Computed properties of CuYGe (P63mc)

This crystal was modelled from CuTiSn (P63mc) by replacing Ti by Y, then replacing Sn by Ge.

The geometry is from PBEsol (our DFT code, 420 eV cutoff) under symmetry constraints. Values from the hybrid HSE06 (our DFT code) and the machine-learned potential PET-OMAD-S follow a separate relaxation.

Computing times, on virtual CPUs of a shared AMD EPYC server
Method | k-points | One run
PBEsol (our DFT code) | 10×10×6 | 57 s on 1 CPU
r2SCAN (our DFT code) | 10×10×6 | 41 s on 1 CPU
HSE06 (our DFT code) | 8×8×5 | 87 s on 4 CPUs
HISS (our DFT code) | 8×8×5 | 67 s on 4 CPUs
PET-OMAD-S | n/a | under 1 s on 1 CPU
One run is the wall time to compute the 6-atom cell from scratch, at fixed geometry with those k-points, plus any analysis of its bands, orbitals and charges, which differs between methods.

HSE06 tends to make a metal's bands too wide and its moments too large, so a GGA is often nearer to measurement. The density of states is a broadened average over interpolated bands, and can be 20% or more from the value at the Fermi level itself.

Property | Method and value
Formation energy (eV/atom) | PBEsol gives −0.745, HSE06 gives −0.801, PET-OMAD-S gives −0.757
Volume per atom (Å³) | PBEsol gives 18.32, HSE06 gives 19.06, PET-OMAD-S gives 18.29
Bulk modulus (GPa) | PBEsol gives 95, HSE06 gives 86, PET-OMAD-S gives 90
Density of states at E_F (states/eV per atom) | PBEsol gives 0.22, HSE06 gives 0.13
Shear modulus (GPa) | PBEsol gives 60, HSE06 gives 56, PET-OMAD-S gives 55
Debye temperature from elasticity (K) | PBEsol gives 371, HSE06 gives 362, PET-OMAD-S gives 355

It has no band gap in PBEsol. It has none in HSE06 or HISS either. OFR2 in the program VASP has no result, as its relaxation didn't settle in 14 steps.

The measured lattice constant a is 4.2223 Å (Konyk et al., 2020), while PBEsol gives 4.201 Å. The measured lattice constant c is 7.3306 Å (Konyk et al., 2020), while PBEsol gives 7.191 Å. The measured volume per atom is 18.86 Å³ (Konyk et al., 2020), while PBEsol gives 18.32 Å³.

At 0 K, PBEsol finds no imaginary vibration at the zone centre. r2SCAN in our DFT code relaxes the crystal into a higher symmetry, or very nearly so.

The crystal is hexagonal, P63mc (No. 186), with a = 4.201 Å, c = 7.191 Å. Its sites are Y 2a (0, 0, 0.493); Cu 2b (1/3, 2/3, 0.216); Ge 2b (2/3, 1/3, 0.265).